Relaxed structures: ScFeGe

In ScFeGe, every Sc atom was replaced by Er or Hf. Each began in the structure of ScFeGe, and the atoms and the lattice relaxed within its symmetry.

ScFeGe (P-62m), spin-polarized, relaxed in PBE (VASP):
{"group": "P-62m", "cell": {"a": 6.483, "c": 3.961}, "sites": [["Fe", "3f", 0, 0.7733, 0], ["Ge", "1b", 0, 0, 0.5], ["Ge", "2c", "1/3", "2/3", 0], ["Sc", "3g", 0, 0.4226, 0.5]]}

HfFeGe (P-62m), spin-polarized, relaxed in PBE (VASP):
{"group": "P-62m", "cell": {"a": 6.682, "c": 3.576}, "sites": [["Fe", "3g", 0, 0.7508, 0.5], ["Ge", "1a", 0, 0, 0], ["Ge", "2d", "1/3", "2/3", 0.5], ["Hf", "3f", 0, 0.4086, 0]]}
